Relaxed structures: Mg4ZnSe5

In Mg4ZnSe5, every Mg atom was replaced by Be or Hg. Each began in the structure of Mg4ZnSe5, and the atoms and the lattice relaxed within its symmetry.

Mg4ZnSe5 (R3m), relaxed in PBEsol+U (our DFT code):
{"group": "R3m", "cell": {"a": 4.152, "c": 51.046}, "sites": [["Mg", "3a", 0, 0, 0.0001], ["Mg", "3a", 0, 0, 0.198], ["Mg", "3a", 0, 0, 0.4012], ["Mg", "3a", 0, 0, 0.599], ["Se", "3a", 0, 0, 0.1475], ["Se", "3a", 0, 0, 0.3509], ["Se", "3a", 0, 0, 0.5487], ["Se", "3a", 0, 0, 0.7516], ["Se", "3a", 0, 0, 0.9498], ["Zn", "3a", 0, 0, 0.7995]]}

Be4ZnSe5 (R3m), relaxed in PBEsol (VASP):
{"group": "R3m", "cell": {"a": 3.701, "c": 45.522}, "sites": [["Be", "3a", 0, 0, 0.2028], ["Be", "3a", 0, 0, 0.3966], ["Be", "3a", 0, 0, 0.6006], ["Be", "3a", 0, 0, 0.9986], ["Se", "3a", 0, 0, 0.1543], ["Se", "3a", 0, 0, 0.3477], ["Se", "3a", 0, 0, 0.5518], ["Se", "3a", 0, 0, 0.7455], ["Se", "3a", 0, 0, 0.9498], ["Zn", "3a", 0, 0, 0.7987]]}

Be4ZnSe5 (R3m), relaxed in PBEsol+U (our DFT code):
{"group": "R3m", "cell": {"a": 3.699, "c": 45.521}, "sites": [["Be", "3a", 0, 0, 0.0015], ["Be", "3a", 0, 0, 0.3993], ["Be", "3a", 0, 0, 0.6036], ["Be", "3a", 0, 0, 0.7971], ["Se", "3a", 0, 0, 0.0502], ["Se", "3a", 0, 0, 0.2546], ["Se", "3a", 0, 0, 0.4481], ["Se", "3a", 0, 0, 0.6524], ["Se", "3a", 0, 0, 0.8456], ["Zn", "3a", 0, 0, 0.2013]]}

Hg4ZnSe5 (R3m), relaxed in r2SCAN (our DFT code):
{"group": "R3m", "cell": {"a": 4.291, "c": 52.924}, "sites": [["Hg", "3a", 0, 0, 0.0002], ["Hg", "3a", 0, 0, 0.1962], ["Hg", "3a", 0, 0, 0.4021], ["Hg", "3a", 0, 0, 0.5983], ["Se", "3a", 0, 0, 0.1458], ["Se", "3a", 0, 0, 0.352], ["Se", "3a", 0, 0, 0.5481], ["Se", "3a", 0, 0, 0.7537], ["Se", "3a", 0, 0, 0.9501], ["Zn", "3a", 0, 0, 0.7999]]}

Hg4ZnSe5 (R3m), relaxed in PBEsol+U (our DFT code):
{"group": "R3m", "cell": {"a": 4.266, "c": 52.447}, "sites": [["Hg", "3a", 0, 0, 0.0003], ["Hg", "3a", 0, 0, 0.1963], ["Hg", "3a", 0, 0, 0.4021], ["Hg", "3a", 0, 0, 0.5984], ["Se", "3a", 0, 0, 0.1459], ["Se", "3a", 0, 0, 0.3518], ["Se", "3a", 0, 0, 0.5481], ["Se", "3a", 0, 0, 0.7533], ["Se", "3a", 0, 0, 0.95], ["Zn", "3a", 0, 0, 0.8]]}
